Relaxed structures: AuNiSb

Films of AuNiSb with (110) faces were cut to different thicknesses. Each has the bulk's composition, and bare surfaces. Indices refer to the conventional cell of the ordered crystal (F-43m). The in-plane lattice was held at the bulk's, and all atoms relaxed.

AuNiSb (F-43m), relaxed in PBEsol:
{"group": "F-43m", "cell": {"a": 5.994}, "sites": [["Au", "4c", 0.25, 0.25, 0.25], ["Ni", "4a", 0, 0, 0], ["Sb", "4d", 0.25, 0.25, 0.75]]}

AuNiSb (F-43m), relaxed in r2SCAN+rVV10:
{"group": "F-43m", "cell": {"a": 6.004}, "sites": [["Au", "4c", 0.25, 0.25, 0.25], ["Ni", "4a", 0, 0, 0], ["Sb", "4d", 0.25, 0.25, 0.75]]}

The (110) surface of AuNiSb (F-43m), 4.2 Å film, relaxed in r2SCAN:
6
Lattice="6.0322 0 0 0 4.2654 0 0 0 15.1191" pbc="T T F"
Sb 1.584 0 6.531
Au 4.44 0 6.546
Ni 3.024 2.133 6.618
Ni 0.008 0 8.501
Au 1.424 2.133 8.573
Sb 4.6 2.133 8.588

The (110) surface of AuNiSb (F-43m), 4.2 Å film, relaxed in PBEsol:
6
Lattice="5.9936 0 0 0 4.2381 0 0 0 15.1191" pbc="T T F"
Sb 1.562 0 6.549
Au 4.427 0 6.548
Ni 3.002 2.119 6.594
Ni 0.005 0 8.525
Au 1.43 2.119 8.571
Sb 4.559 2.119 8.57

The (110) surface of AuNiSb (F-43m), 4.2 Å film, relaxed in r2SCAN+rVV10:
6
Lattice="6.0039 0 0 0 4.2454 0 0 0 15.1191" pbc="T T F"
Sb 1.565 0 6.527
Au 4.434 0 6.538
Ni 3.007 2.123 6.606
Ni 0.005 0 8.513
Au 1.432 2.123 8.581
Sb 4.567 2.123 8.592

The (110) surface of AuNiSb (F-43m), 6.4 Å film, relaxed in r2SCAN:
9
Lattice="6.0322 0 0 0 4.2654 0 0 0 17.2381" pbc="T T F"
Sb 1.528 0 6.46
Au 4.468 0 6.595
Ni 2.987 2.133 6.573
Ni 0.085 0 8.619
Au 1.49 2.133 8.619
Sb 4.589 2.133 8.619
Au 4.468 0 10.644
Ni 2.987 2.133 10.665
Sb 1.528 0 10.778

The (110) surface of AuNiSb (F-43m), 6.4 Å film, relaxed in PBEsol:
9
Lattice="5.9936 0 0 0 4.2381 0 0 0 17.2381" pbc="T T F"
Sb 1.507 0 6.478
Au 4.449 0 6.598
Ni 2.97 2.119 6.567
Ni 0.08 0 8.619
Au 1.492 2.119 8.619
Sb 4.551 2.119 8.619
Au 4.449 0 10.64
Ni 2.97 2.119 10.671
Sb 1.507 0 10.76

The (110) surface of AuNiSb (F-43m), 6.4 Å film, relaxed in r2SCAN+rVV10:
9
Lattice="6.0039 0 0 0 4.2454 0 0 0 17.2381" pbc="T T F"
Sb 1.512 0 6.461
Au 4.456 0 6.593
Ni 2.973 2.123 6.568
Ni 0.082 0 8.619
Au 1.492 2.123 8.619
Sb 4.56 2.123 8.619
Au 4.456 0 10.645
Ni 2.973 2.123 10.67
Sb 1.512 0 10.778

The (110) surface of AuNiSb (F-43m), 8.5 Å film, relaxed in r2SCAN:
12
Lattice="6.0322 0 0 0 4.2654 0 0 0 19.3572" pbc="T T F"
Sb 1.564 0 6.454
Au 4.48 0 6.479
Ni 2.985 2.133 6.635
Ni 0.02 0 8.51
Au 1.5 2.133 8.706
Sb 4.532 2.133 8.683
Sb 1.516 0 10.675
Au 4.516 0 10.651
Ni 3.036 2.133 10.847
Ni 6.001 0 12.722
Au 1.464 2.133 12.879
Sb 4.58 2.133 12.903

The (110) surface of AuNiSb (F-43m), 8.5 Å film, relaxed in PBEsol:
12
Lattice="5.9936 0 0 0 4.2381 0 0 0 19.3572" pbc="T T F"
Sb 1.539 0 6.489
Au 4.453 0 6.523
Ni 2.961 2.119 6.619
Ni 0.025 0 8.55
Au 1.498 2.119 8.688
Sb 4.508 2.119 8.665
Sb 1.512 0 10.692
Au 4.494 0 10.669
Ni 3.021 2.119 10.807
Ni 5.958 0 12.738
Au 1.456 2.119 12.834
Sb 4.536 2.119 12.868

The (110) surface of AuNiSb (F-43m), 8.5 Å film, relaxed in r2SCAN+rVV10:
12
Lattice="6.0039 0 0 0 4.2454 0 0 0 19.3572" pbc="T T F"
Sb 1.548 0 6.462
Au 4.474 0 6.478
Ni 2.975 2.123 6.633
Ni 0.013 0 8.52
Au 1.495 2.123 8.701
Sb 4.505 2.123 8.685
Sb 1.503 0 10.672
Au 4.497 0 10.656
Ni 3.015 2.123 10.837
Ni 5.977 0 12.724
Au 1.472 2.123 12.879
Sb 4.55 2.123 12.895

The (110) surface of AuNiSb (F-43m), 10.6 Å film, relaxed in r2SCAN:
15
Lattice="6.0322 0 0 0 4.2654 0 0 0 21.4763" pbc="T T F"
Sb 1.568 0 6.471
Au 4.523 0 6.514
Ni 3.047 2.133 6.593
Ni 0.005 0 8.623
Au 1.466 2.133 8.568
Sb 4.534 2.133 8.657
Sb 1.481 0 10.738
Au 4.485 0 10.738
Ni 2.958 2.133 10.738
Sb 4.534 2.133 12.819
Ni 0.005 0 12.854
Au 1.466 2.133 12.908
Ni 3.047 2.133 14.883
Sb 1.568 0 15.005
Au 4.523 0 14.962

The (110) surface of AuNiSb (F-43m), 10.6 Å film, relaxed in PBEsol:
15
Lattice="5.9936 0 0 0 4.2381 0 0 0 21.4763" pbc="T T F"
Sb 1.537 0 6.506
Au 4.482 0 6.552
Ni 3.01 2.119 6.587
Ni 0.009 0 8.641
Au 1.473 2.119 8.591
Sb 4.507 2.119 8.644
Sb 1.487 0 10.738
Au 4.47 0 10.738
Ni 2.966 2.119 10.738
Ni 0.009 0 12.835
Sb 4.507 2.119 12.832
Au 1.473 2.119 12.885
Au 4.482 0 14.925
Ni 3.01 2.119 14.889
Sb 1.537 0 14.97

The (110) surface of AuNiSb (F-43m), 10.6 Å film, relaxed in r2SCAN+rVV10:
15
Lattice="6.0039 0 0 0 4.2454 0 0 0 21.4763" pbc="T T F"
Sb 1.552 0 6.479
Au 4.513 0 6.52
Ni 3.032 2.123 6.594
Ni 0.003 0 8.631
Au 1.464 2.123 8.577
Sb 4.508 2.123 8.661
Sb 1.473 0 10.738
Au 4.464 0 10.738
Ni 2.943 2.123 10.738
Ni 0.003 0 12.845
Sb 4.508 2.123 12.815
Au 1.464 2.123 12.899
Ni 3.032 2.123 14.882
Sb 1.552 0 14.997
Au 4.513 0 14.956
